Computed properties of YNp3H8 (Pm-3m)

This crystal was modelled from NpH2 (Fm-3m) by replacing 25% of the Np by Y in an ordered pattern.

Method
We optimised the atoms and lattice with plane-wave PBEsol in our DFT code, keeping the symmetry. For comparison we relaxed it with the hybrid HSE06 (our DFT code).

Computing times, on virtual CPUs of a shared AMD EPYC server
Method | k-points | One run
PBEsol (our DFT code) | 6×6×6 | 34 s on 1 CPU
r2SCAN+SOC (VASP) | 6×6×6 | not given
r2SCAN (our DFT code) | 6×6×6 | 69 s on 1 CPU
HSE06 (our DFT code) | 6×6×6 | 2 min on 8 CPUs
One run is the wall time to compute the 12-atom cell from scratch, at fixed geometry with those k-points, plus any analysis of its bands, orbitals and charges, which differs between methods.

In compounds of U, Np and Pu the orbital moment opposes the spin and is usually the larger, so a spin moment doesn't compare with a measured moment. Several 5f metals to which DFT gives moments, such as δ-Pu and UAl2, really have no magnetic order. Spin-orbit coupling is strong in a 5f shell, and a method leaves it out unless its name or settings say otherwise. PBEsol: Without a Hubbard U, the 5f levels lie too near the Fermi level, and PBEsol's volumes for magnetic 5f compounds are typically 4 to 5% below the measured ones. HSE06: A partly filled 5f shell can settle in one of several states, which need not be the lowest, nor the same in every cell. HSE06 tends to make a metal's bands too wide and its moments too large, so a GGA is often nearer to measurement. Bulk YNp3H8 was computed with parallel spins. At its relaxed geometry under PBEsol, the lower of two antiparallel starts ends within 15 meV per magnetic atom, so the true order is left open.

Structure
data_YNp3H8
_symmetry_space_group_name_H-M 'Pm-3m'
_symmetry_Int_Tables_number 221
_cell_length_a 5.162
_cell_length_b 5.162
_cell_length_c 5.162
_cell_angle_alpha 90
_cell_angle_beta 90
_cell_angle_gamma 90
loop_
_atom_site_label
_atom_site_fract_x
_atom_site_fract_y
_atom_site_fract_z
H1 0.2481 0.2481 0.2481
Y1 0 0 0
Np1 0 0.5 0.5

Properties
Formation energy (eV/atom): PBEsol gives −0.220
Spin moment per atom (μB): PBEsol gives 0.99, HSE06 gives 1.14
Volume per atom (Å³): PBEsol gives 11.46, HSE06 gives 12.62
Bulk modulus (GPa): PBEsol gives 84

It has no band gap in PBEsol, and the states at the Fermi level are mainly Np f. It has none in HSE06 either. r2SCAN in our DFT code disagrees on the formation energy, giving −0.618 eV/atom.

Stability
At 0 K, PBEsol finds no imaginary vibration at the zone centre.